Relaxed structures: Na4NiTeO6

One point defect at a time was put into Na4NiTeO6: Na vacancy (site 1 of 5); Ni vacancy. The perfect cell has 48 atoms. Its lattice was held, and the atoms relaxed.

Na4NiTeO6 (P-1), spin-polarized, relaxed in r2SCAN:
{"group": "P-1", "cell": {"a": 5.396, "b": 5.633, "c": 9.529, "alpha": 73.25, "beta": 89.75, "gamma": 80.57}, "sites": [["Na", "1a", 0, 0, 0], ["Na", "1f", 0.5, 0, 0.5], ["Na", "2i", 0.0075, 0.9941, 0.6562], ["Na", "2i", 0.248, 0.4964, 0.9197], ["Na", "2i", 0.4795, 0.9955, 0.8301], ["Ni", "2i", 0.2499, 0.4974, 0.5825], ["O", "2i", 0.0832, 0.2874, 0.7673], ["O", "2i", 0.1263, 0.3051, 0.4445], ["O", "2i", 0.1523, 0.287, 0.1563], ["O", "2i", 0.3543, 0.7254, 0.0802], ["O", "2i", 0.3756, 0.698, 0.3795], ["O", "2i", 0.4122, 0.7002, 0.6992], ["Te", "2i", 0.2519, 0.5062, 0.2561]]}

A neutral Na vacancy (site 1 of 5) in Na4NiTeO6 (P-1), 48-atom cell, spin-polarized, relaxed in r2SCAN:
{"group": "P-1", "cell": {"a": 7.133, "b": 8.414, "c": 9.571, "alpha": 74.87, "beta": 80.3, "gamma": 87.5}, "sites": [["Na", "1e", 0.5, 0.5, 0], ["Na", "1f", 0.5, 0, 0.5], ["Na", "1g", 0, 0.5, 0.5], ["Na", "2i", 0.0813, 0.325, 0.0777], ["Na", "2i", 0.1701, 0.6547, 0.1652], ["Na", "2i", 0.177, 0.1706, 0.6646], ["Na", "2i", 0.3121, 0.8571, 0.8436], ["Na", "2i", 0.32, 0.3273, 0.3458], ["Na", "2i", 0.4076, 0.1672, 0.9201], ["Ni", "2i", 0.0858, 0.8383, 0.5785], ["Ni", "2i", 0.4168, 0.6645, 0.4169], ["O", "2i", 0.0095, 0.6052, 0.6942], ["O", "2i", 0.0159, 0.9263, 0.752], ["O", "2i", 0.1458, 0.309, 0.8392], ["O", "2i", 0.1465, 0.7753, 0.3873], ["O", "2i", 0.1885, 0.0574, 0.4508], ["O", "2i", 0.2273, 0.585, 0.919], ["O", "2i", 0.2723, 0.919, 0.0853], ["O", "2i", 0.3124, 0.4413, 0.5548], ["O", "2i", 0.3549, 0.7309, 0.6186], ["O", "2i", 0.3556, 0.2024, 0.1584], ["O", "2i", 0.4836, 0.5666, 0.2334], ["O", "2i", 0.4937, 0.9049, 0.3015], ["Te", "2i", 0.246, 0.9937, 0.2561], ["Te", "2i", 0.2587, 0.514, 0.7423]]}

A neutral Na vacancy (site 1 of 5) in Na4NiTeO6 (P-1), 48-atom cell, spin-polarized, relaxed in PBEsol:
{"group": "P-1", "cell": {"a": 7.149, "b": 8.435, "c": 9.595, "alpha": 74.82, "beta": 80.28, "gamma": 87.43}, "sites": [["Na", "1e", 0.5, 0.5, 0], ["Na", "1f", 0.5, 0, 0.5], ["Na", "1g", 0, 0.5, 0.5], ["Na", "2i", 0.0807, 0.3246, 0.078], ["Na", "2i", 0.1704, 0.6553, 0.1671], ["Na", "2i", 0.1766, 0.1708, 0.664], ["Na", "2i", 0.3122, 0.857, 0.8425], ["Na", "2i", 0.3203, 0.3269, 0.3463], ["Na", "2i", 0.408, 0.1674, 0.9196], ["Ni", "2i", 0.0858, 0.8387, 0.5779], ["Ni", "2i", 0.4163, 0.6647, 0.4175], ["O", "2i", 0.0098, 0.6074, 0.6929], ["O", "2i", 0.0176, 0.9254, 0.7506], ["O", "2i", 0.1446, 0.3091, 0.8384], ["O", "2i", 0.1484, 0.7734, 0.3905], ["O", "2i", 0.1852, 0.0565, 0.4529], ["O", "2i", 0.2286, 0.5852, 0.9187], ["O", "2i", 0.2707, 0.9191, 0.085], ["O", "2i", 0.3161, 0.4417, 0.5531], ["O", "2i", 0.3547, 0.7324, 0.6158], ["O", "2i", 0.3566, 0.2025, 0.1588], ["O", "2i", 0.4822, 0.5674, 0.2346], ["O", "2i", 0.4939, 0.903, 0.3024], ["Te", "2i", 0.2454, 0.9934, 0.2566], ["Te", "2i", 0.2593, 0.5143, 0.7415]]}

A neutral Ni vacancy in Na4NiTeO6 (P-1), 48-atom cell, spin-polarized, relaxed in r2SCAN:
47
Lattice="-4.4642 5.5634 -0.006 -6.3268 -5.5471 0.012 -0.8807 -2.7647 9.1202" pbc="T T T"
Na -5.439 -0.006 0.012
Na -7.162 -2.528 0.734
O -3.745 -1.287 0.722
Na -6.285 3.016 0.742
O -9.182 -1.274 0.777
O -4.295 2.044 1.44
O -5.137 -3.466 1.479
Na -2.573 0.516 1.48
Na -7.977 0.523 1.575
O -6.115 -0.879 2.147
O -0.773 -1.004 2.249
Te -9.866 -2.04 2.382
Te -4.467 -1.926 2.38
O -8.215 -3.014 2.765
O -2.791 -2.932 2.874
Na -6.33 -4.56 3.079
Na -5.391 0.989 3.212
O -3.556 -0.527 3.344
O -9.02 -0.622 3.482
Ni -7.111 -1.553 3.88
Ni -1.788 -1.568 3.862
O -5.478 -2.619 3.969
O -4.35 2.908 4.08
Na -2.689 1.31 4.525
Na -3.669 -3.993 4.653
O -7.256 -5.761 4.972
O -6.566 -0.106 5.021
Ni -9.861 -1.17 5.339
O -2.441 -2.163 5.539
O -8.055 -2.156 5.669
Na -6.273 -3.708 5.972
Na -5.225 1.678 5.96
O -8.857 0.27 6.381
O -3.286 0.384 6.457
Te -7.202 -0.746 6.813
Te -1.795 -0.734 6.768
O -10.946 -1.805 6.981
O -5.695 -1.846 7.125
Na -3.789 -3.215 7.485
Na -9.043 -3.252 7.582
O -7.288 -4.825 7.689
O -6.471 0.794 7.672
O -2.536 -1.513 8.349
Na -4.485 -0.276 8.319
Na -5.417 -5.788 8.426
O -7.999 -1.422 8.428
Na -5.423 2.597 8.919

A neutral Ni vacancy in Na4NiTeO6 (P-1), 48-atom cell, spin-polarized, relaxed in PBEsol (doubtful):
47
Lattice="-4.471 5.579 -0.0062 -6.3389 -5.5647 0.0149 -0.8849 -2.7752 9.1419" pbc="T T T"
Na -7.176 -2.541 0.741
O -3.787 -1.297 0.747
Na -6.302 3.02 0.742
O -9.186 -1.255 0.801
O -5.151 -3.495 1.485
Na -2.591 0.474 1.472
O -4.24 2.052 1.475
Na -7.982 0.541 1.587
O -6.169 -0.89 2.183
O -0.778 -0.991 2.258
Te -9.891 -2.009 2.41
Te -4.503 -1.946 2.426
O -8.156 -2.925 2.849
O -2.784 -2.933 2.899
Na -6.332 -4.552 3.106
Na -5.392 0.976 3.218
O -3.541 -0.525 3.358
O -9.026 -0.6 3.548
Ni -7.225 -1.568 3.875
Ni -1.806 -1.57 3.879
O -5.484 -2.621 4.01
O -4.349 2.927 4.106
Na -2.69 1.303 4.532
Na -3.666 -4.043 4.657
O -7.257 -5.809 4.975
O -6.567 -0.192 4.974
Ni -9.891 -1.168 5.351
O -2.449 -2.175 5.551
O -8.111 -2.149 5.615
Na -6.276 -3.719 5.966
Na -5.231 1.696 5.963
O -8.876 0.271 6.407
O -3.296 0.389 6.472
Te -7.211 -0.755 6.808
Te -1.797 -0.738 6.785
O -10.953 -1.808 7.006
O -5.718 -1.88 7.148
Na -3.785 -3.214 7.46
Na -9.065 -3.256 7.575
O -7.304 -4.828 7.709
O -6.466 0.797 7.655
Na -4.501 -0.296 8.333
Na -5.421 -5.805 8.447
O -2.542 -1.522 8.38
O -8.016 -1.438 8.435
Na -5.403 2.637 8.949
Na -6.384 -2.877 9.091
